Relaxed structures: Ti4MnSe8

One point defect at a time was put into Ti4MnSe8: Mn-on-Ti antisite; Se vacancy (3-fold site); Ti interstitial. The perfect cell has 26 atoms. Its lattice was held, and the atoms relaxed.

A neutral Mn-on-Ti antisite in Ti4MnSe8 (I-4m2), 26-atom cell, spin-polarized, relaxed in PBEsol:
26
Lattice="5.1825 0 5.1825 5.1825 0 -5.1825 0 10.3678 0" pbc="T T T"
Se 3.863 6.572 -3.857
Se 3.762 3.808 -1.421
Se 6.766 6.511 -1.365
Se 6.489 1.268 -1.291
Se 1.325 6.572 -1.32
Se 3.911 9.003 -1.271
Ti 3.961 1.197 -1.222
Ti 6.414 9.111 -1.208
Mn 5.141 5.26 -0.042
Ti 9.132 4.138 1.08
Ti 1.141 6.42 1.141
Ti 6.399 1.179 1.217
Ti 3.974 9.111 1.232
Se 3.891 1.268 1.307
Se 6.532 3.825 1.349
Se 1.259 3.918 1.259
Se 6.494 9.057 1.312
Se 8.995 1.435 1.365
Se 1.369 9.024 1.369
Se 3.817 6.511 1.583
Se 6.547 1.435 3.813
Se 3.823 3.876 3.823
Se 3.844 8.751 3.844
Ti 6.263 4.138 3.95
Mn 4.148 6.223 4.148
Mn 5.12 10.356 5.12

A neutral Mn-on-Ti antisite in Ti4MnSe8 (I-4m2), 26-atom cell, spin-polarized, relaxed in r2SCAN (doubtful):
26
Lattice="5.2872 0 5.2872 5.2872 0 -5.2872 0 10.5767 0" pbc="T T T"
Se 4.014 6.56 -3.919
Se 3.869 1.422 -3.839
Se 1.448 1.422 -1.418
Se 3.873 3.819 -1.414
Se 6.707 6.731 -1.439
Se 6.584 1.322 -1.293
Se 1.368 6.56 -1.274
Se 3.987 9.254 -1.301
Ti 4.076 1.176 -1.211
Ti 6.531 9.36 -1.246
Mn 5.265 5.321 -0.022
Ti 6.524 1.192 1.237
Ti 9.329 4.083 1.226
Ti 1.226 6.548 1.226
Ti 4.041 9.36 1.244
Se 3.995 1.322 1.297
Se 1.297 4.003 1.297
Se 6.574 9.242 1.287
Se 6.698 3.88 1.411
Se 3.848 6.731 1.42
Se 1.388 9.174 1.388
Se 3.834 9.204 3.834
Se 4.028 3.894 4.028
Ti 6.513 4.083 4.042
Mn 4.046 6.515 4.046
Mn 5.255 0.031 5.255

A neutral Se vacancy (3-fold site) in Ti4MnSe8 (I-4m2), 26-atom cell, spin-polarized, relaxed in PBEsol:
25
Lattice="5.1825 0 5.1825 5.1825 0 -5.1825 0 10.3678 0" pbc="T T T"
Se 3.806 1.39 -3.74
Se 4.038 6.331 -3.73
Se 1.443 1.39 -1.376
Se 3.742 3.678 -1.44
Se 6.699 6.574 -1.393
Se 6.539 1.32 -1.318
Se 3.905 8.969 -1.277
Ti 4.076 1.07 -1.106
Se 1.452 6.331 -1.144
Ti 6.4 9.203 -1.073
Mn 4.887 5.459 -0.295
Se 6.229 3.82 1.046
Ti 6.36 1.127 1.178
Ti 8.653 3.877 1.208
Ti 4.109 9.203 1.217
Ti 1.298 6.95 1.298
Se 3.865 1.32 1.357
Se 6.58 8.994 1.398
Se 1.433 9.326 1.433
Se 3.79 6.574 1.516
Ti 6.391 3.877 3.471
Se 3.82 8.864 3.82
Se 3.939 3.777 3.939
Ti 4.169 6.237 4.169
Mn 5.078 0.066 5.078

A neutral Se vacancy (3-fold site) in Ti4MnSe8 (I-4m2), 26-atom cell, spin-polarized, relaxed in r2SCAN (doubtful):
25
Lattice="5.2872 0 5.2872 5.2872 0 -5.2872 0 10.5767 0" pbc="T T T"
Se 3.825 1.434 -3.814
Se 4.131 6.453 -3.83
Se 1.474 1.434 -1.462
Se 3.825 3.792 -1.463
Se 6.836 6.693 -1.439
Se 6.64 1.291 -1.341
Se 4.037 9.233 -1.25
Ti 4.129 1.178 -1.158
Se 1.458 6.453 -1.156
Ti 6.587 9.348 -1.16
Mn 5.042 5.541 -0.245
Ti 6.433 1.11 1.146
Se 6.416 3.887 1.129
Ti 8.86 3.985 1.249
Ti 1.305 7.029 1.305
Ti 4.127 9.348 1.3
Se 3.947 1.291 1.352
Se 6.645 9.2 1.358
Se 1.43 9.43 1.43
Se 3.849 6.693 1.549
Ti 6.536 3.985 3.572
Se 3.92 9.071 3.92
Se 4.078 3.869 4.078
Ti 4.255 6.358 4.255
Mn 5.196 0.152 5.196

A neutral Ti interstitial in Ti4MnSe8 (I-4m2), 26-atom cell, spin-polarized, relaxed in PBEsol:
27
Lattice="5.1825 0 5.1825 5.1825 0 -5.1825 0 10.3678 0" pbc="T T T"
Se 3.852 6.625 -3.827
Se 3.852 3.858 -1.453
Se 6.499 1.232 -1.43
Se 6.466 6.433 -1.444
Se 3.894 9.051 -1.408
Ti 4.016 1.185 -1.298
Ti 9.055 6.447 -1.182
Ti 6.418 9.029 -1.202
Mn 0.069 0.023 -0.027
Ti 6.401 1.086 1.056
Mn 3.791 3.887 1.061
Ti 9.042 4.097 1.078
Ti 1.085 6.387 1.053
Ti 6.558 6.486 1.066
Ti 4.083 9.06 1.087
Se 3.874 1.26 1.229
Se 1.228 3.858 1.195
Se 6.44 3.878 1.196
Se 8.976 1.463 1.278
Se 3.874 6.474 1.296
Se 1.462 8.949 1.34
Se 6.62 9.028 1.335
Se 6.566 1.428 3.679
Se 3.877 3.909 3.745
Se 3.838 9.019 3.722
Ti 6.454 4.056 3.834
Se 6.456 6.573 3.75

A neutral Ti interstitial in Ti4MnSe8 (I-4m2), 26-atom cell, spin-polarized, relaxed in r2SCAN (doubtful):
27
Lattice="5.2872 0 5.2872 5.2872 0 -5.2872 0 10.5767 0" pbc="T T T"
Se 6.61 6.631 -1.453
Ti 4.018 1.26 -1.41
Se 6.563 1.26 -1.418
Se 3.931 3.913 -1.44
Se 3.966 9.298 -1.411
Ti 1.351 4.089 -1.3
Ti 9.189 6.557 -1.249
Ti 6.499 9.292 -1.248
Mn 0.049 10.542 -0.04
Ti 1.171 6.48 1.035
Ti 6.514 1.083 1.101
Ti 9.31 4.139 1.124
Ti 6.683 6.614 1.066
Ti 4.121 9.346 1.106
Se 3.96 1.316 1.193
Mn 3.983 4.002 1.16
Se 9.126 1.469 1.29
Se 1.305 3.94 1.252
Se 6.648 3.997 1.289
Se 3.974 6.637 1.312
Se 9.241 6.697 1.311
Se 6.682 9.179 1.314
Se 1.477 9.082 1.373
Se 6.672 1.436 3.731
Se 6.543 6.646 3.818
Se 3.867 9.176 3.773
Se 4.016 3.993 3.871
